Computed properties of CrFeNi2P2 (P-62m)

The starting structure is that of MnNiP (P-62m), with Mn replaced by equal parts of Cr and Fe in one ordered arrangement.

How was it computed?
We optimised the atoms and lattice with plane-wave PBE in VASP, keeping the symmetry. For comparison we relaxed it with the machine-learned potential PET-OMat-S.

Computing times, on virtual CPUs of a shared server
Method | k-points | One run
PBE (VASP) | 6×6×5 | 3 min on 12 CPUs
PET-OMat-S | n/a | under 1 s on 1 CPU
One run is the wall time to compute the 18-atom cell from scratch, at fixed geometry with those k-points, plus any analysis of its bands, orbitals and charges, which differs between methods.

The density of states is a broadened average over interpolated bands, and can be 20% or more from the value at the Fermi level itself. The formation energy's elemental references include orthorhombic P. Bulk CrFeNi2P2 was computed with parallel spins. At its relaxed geometry under PBE, one antiparallel start ends about 40 meV per magnetic atom higher, and no other order was tried.

Where are the atoms?
The crystal is hexagonal (P-62m). Its primitive cell in POSCAR format:
CrFeNi2P2
1.0
-2.9084 5.0375 0
-2.9084 -5.0375 0
0 0 6.9127
P Cr Fe Ni
6 3 3 6
Direct
0 0 0
0.3333 0.6667 0.244
0.6667 0.3333 0.244
0 0 0.5
0.3333 0.6667 0.756
0.6667 0.3333 0.756
0.595 0 0.5
0 0.595 0.5
0.405 0.405 0.5
0.5998 0 0
0 0.5998 0
0.4002 0.4002 0
0.2567 0 0.2475
0 0.2567 0.2475
0.7433 0.7433 0.2475
0.2567 0 0.7525
0 0.2567 0.7525
0.7433 0.7433 0.7525

What is known of its stability?
At 0 K, PET-OMat-S finds no imaginary vibration at the zone centre.

What does the calculation predict?
Property | PBE | PET-OMat-S
Formation energy (eV/atom) | −0.496 | −0.490
Spin moment per atom (μB) | 0.55 | n/a
Volume per atom (Å³) | 11.25 | 11.24
Bulk modulus (GPa) | n/a | 179
Density of states within 0.4 eV of E_F (states/eV per atom) | 0.78 | n/a

It has no band gap in PBE, and the states at the Fermi level are mainly Cr d and Fe d.